Relaxed structures: Ca3Pt2Au

Films of Ca3Pt2Au with (100) faces were cut to different thicknesses. Each has the bulk's composition, and bare surfaces. Indices refer to the conventional cell of the ordered crystal (Cmmm). On the cubic axes of the simpler crystal in which Pt and Au aren't told apart, (100) is of the type {110}. The in-plane lattice was held at the bulk's, and all atoms relaxed.

The (100) surface of Ca3Pt2Au (Cmmm), 4.9 Å film, relaxed in r2SCAN (VASP):
12
Lattice="14.8376 0 0 0 3.5536 0 0 0 15.4535" pbc="T T F"
Ca 2.715 0 6.29
Ca 12.123 0 6.29
Ca 7.419 0 6.519
Au 0 1.777 6.527
Pt 5.032 1.777 6.965
Pt 9.806 1.777 6.965
Pt 2.387 1.777 8.488
Pt 12.451 1.777 8.488
Ca 0 0 8.935
Au 7.419 1.777 8.926
Ca 4.704 0 9.164
Ca 10.133 0 9.164

The (100) surface of Ca3Pt2Au (Cmmm), 4.9 Å film, relaxed in PBEsol (VASP):
12
Lattice="14.6645 0 0 0 3.5191 0 0 0 15.4535" pbc="T T F"
Ca 2.671 0 6.292
Ca 11.993 0 6.292
Ca 7.332 0 6.482
Au 0 1.76 6.606
Pt 4.97 1.76 6.993
Pt 9.695 1.76 6.993
Pt 2.363 1.76 8.461
Pt 12.302 1.76 8.461
Au 7.332 1.76 8.848
Ca 0 0 8.971
Ca 4.661 0 9.161
Ca 10.004 0 9.161

The (100) surface of Ca3Pt2Au (Cmmm), 7.4 Å film, relaxed in r2SCAN (VASP):
18
Lattice="14.8376 0 0 0 3.5536 0 0 0 17.9071" pbc="T T F"
Ca 7.419 0 6.319
Ca 2.682 0 6.493
Ca 12.155 0 6.493
Au 0 1.777 6.549
Pt 5.038 1.777 6.667
Pt 9.8 1.777 6.667
Ca 0 0 8.954
Ca 4.937 0 8.954
Ca 9.9 0 8.954
Pt 2.441 1.777 8.954
Au 7.419 1.777 8.954
Pt 12.396 1.777 8.954
Pt 5.038 1.777 11.24
Pt 9.8 1.777 11.24
Ca 2.682 0 11.414
Ca 12.155 0 11.414
Au 0 1.777 11.358
Ca 7.419 0 11.588

The (100) surface of Ca3Pt2Au (Cmmm), 7.4 Å film, relaxed in PBEsol (VASP):
18
Lattice="14.6645 0 0 0 3.5191 0 0 0 17.9071" pbc="T T F"
Ca 7.332 0 6.341
Ca 2.644 0 6.509
Ca 12.021 0 6.509
Au 0 1.76 6.594
Pt 4.977 1.76 6.702
Pt 9.688 1.76 6.702
Ca 0 0 8.954
Ca 4.88 0 8.954
Ca 9.784 0 8.954
Pt 2.422 1.76 8.954
Au 7.332 1.76 8.954
Pt 12.243 1.76 8.954
Pt 4.977 1.76 11.205
Pt 9.688 1.76 11.205
Au 0 1.76 11.313
Ca 2.644 0 11.398
Ca 12.021 0 11.398
Ca 7.332 0 11.566
